Relaxed structures: Y3Au2Ag

One point defect at a time was put into Y3Au2Ag: Y vacancy (14-fold site); Ag vacancy; Au vacancy. The perfect cell has 24 atoms. Its lattice was held, and the atoms relaxed.

Y3Au2Ag (P4/mmm), relaxed in PBEsol (GPAW):
{"group": "P4/mmm", "cell": {"a": 3.566, "c": 10.637}, "sites": [["Ag", "1d", 0.5, 0.5, 0.5], ["Au", "2h", 0.5, 0.5, 0.1672], ["Y", "1a", 0, 0, 0], ["Y", "2g", 0, 0, 0.3296]]}

A neutral Y vacancy (14-fold site) in Y3Au2Ag (P4/mmm), 24-atom cell, relaxed in r2SCAN (VASP):
{"group": "I4mm", "cell": {"a": 7.2, "c": 21.556}, "sites": [["Ag", "8c", 0.2408, 0.2408, 0.2487], ["Au", "8c", 0.2233, 0.2233, 0.5793], ["Au", "8c", 0.2326, 0.2326, 0.9193], ["Y", "2a", 0, 0, 0.0241], ["Y", "2a", 0, 0, 0.3342], ["Y", "2a", 0, 0, 0.4917], ["Y", "2a", 0, 0, 0.6689], ["Y", "2a", 0, 0, 0.8343], ["Y", "4b", 0, 0.5, 0.1614], ["Y", "4b", 0, 0.5, 0.3358], ["Y", "4b", 0, 0.5, 0.4993]]}

A neutral Y vacancy (14-fold site) in Y3Au2Ag (P4/mmm), 24-atom cell, relaxed in PBEsol (GPAW):
{"group": "I4mm", "cell": {"a": 7.133, "c": 21.274}, "sites": [["Ag", "8c", 0.2288, 0.2288, 0.2463], ["Au", "8c", 0.2224, 0.2224, 0.5802], ["Au", "8c", 0.227, 0.227, 0.9201], ["Y", "2a", 0, 0, 0.0261], ["Y", "2a", 0, 0, 0.3374], ["Y", "2a", 0, 0, 0.4919], ["Y", "2a", 0, 0, 0.6712], ["Y", "2a", 0, 0, 0.8319], ["Y", "4b", 0, 0.5, 0.1616], ["Y", "4b", 0, 0.5, 0.3348], ["Y", "4b", 0, 0.5, 0.4989]]}

A neutral Ag vacancy in Y3Au2Ag (P4/mmm), 24-atom cell, relaxed in r2SCAN (VASP):
{"group": "I4/mmm", "cell": {"a": 7.2, "c": 21.556}, "sites": [["Ag", "2a", 0, 0, 0], ["Ag", "4c", 0, 0.5, 0], ["Au", "4e", 0, 0, 0.1643], ["Au", "4e", 0, 0, 0.3362], ["Au", "8g", 0, 0.5, 0.1669], ["Y", "8f", 0.25, 0.25, 0.25], ["Y", "16m", 0.2481, 0.2481, 0.4152]]}

A neutral Ag vacancy in Y3Au2Ag (P4/mmm), 24-atom cell, relaxed in PBEsol (GPAW):
{"group": "I4/mmm", "cell": {"a": 7.133, "c": 21.274}, "sites": [["Ag", "2a", 0, 0, 0], ["Ag", "4c", 0, 0.5, 0], ["Au", "4e", 0, 0, 0.1641], ["Au", "4e", 0, 0, 0.335], ["Au", "8g", 0, 0.5, 0.1666], ["Y", "8f", 0.25, 0.25, 0.25], ["Y", "16m", 0.248, 0.248, 0.4155]]}

A neutral Au vacancy in Y3Au2Ag (P4/mmm), 24-atom cell, relaxed in r2SCAN (VASP):
{"group": "I4mm", "cell": {"a": 7.2, "c": 21.556}, "sites": [["Ag", "2a", 0, 0, 0.4979], ["Ag", "2a", 0, 0, 0.9992], ["Ag", "4b", 0, 0.5, 0.4999], ["Au", "2a", 0, 0, 0.1722], ["Au", "2a", 0, 0, 0.6662], ["Au", "2a", 0, 0, 0.835], ["Au", "4b", 0, 0.5, 0.165], ["Au", "4b", 0, 0.5, 0.3333], ["Y", "8c", 0.249, 0.249, 0.2506], ["Y", "8c", 0.2492, 0.2492, 0.4135], ["Y", "8c", 0.2495, 0.2495, 0.0857]]}

A neutral Au vacancy in Y3Au2Ag (P4/mmm), 24-atom cell, relaxed in PBEsol (GPAW):
{"group": "I4mm", "cell": {"a": 7.133, "c": 21.274}, "sites": [["Ag", "2a", 0, 0, 0.4989], ["Ag", "2a", 0, 0, 0.9988], ["Ag", "4b", 0, 0.5, 0.4998], ["Au", "2a", 0, 0, 0.1707], ["Au", "2a", 0, 0, 0.6665], ["Au", "2a", 0, 0, 0.8346], ["Au", "4b", 0, 0.5, 0.1655], ["Au", "4b", 0, 0.5, 0.3334], ["Y", "8c", 0.2489, 0.2489, 0.4139], ["Y", "8c", 0.2489, 0.2489, 0.2506], ["Y", "8c", 0.2494, 0.2494, 0.0853]]}
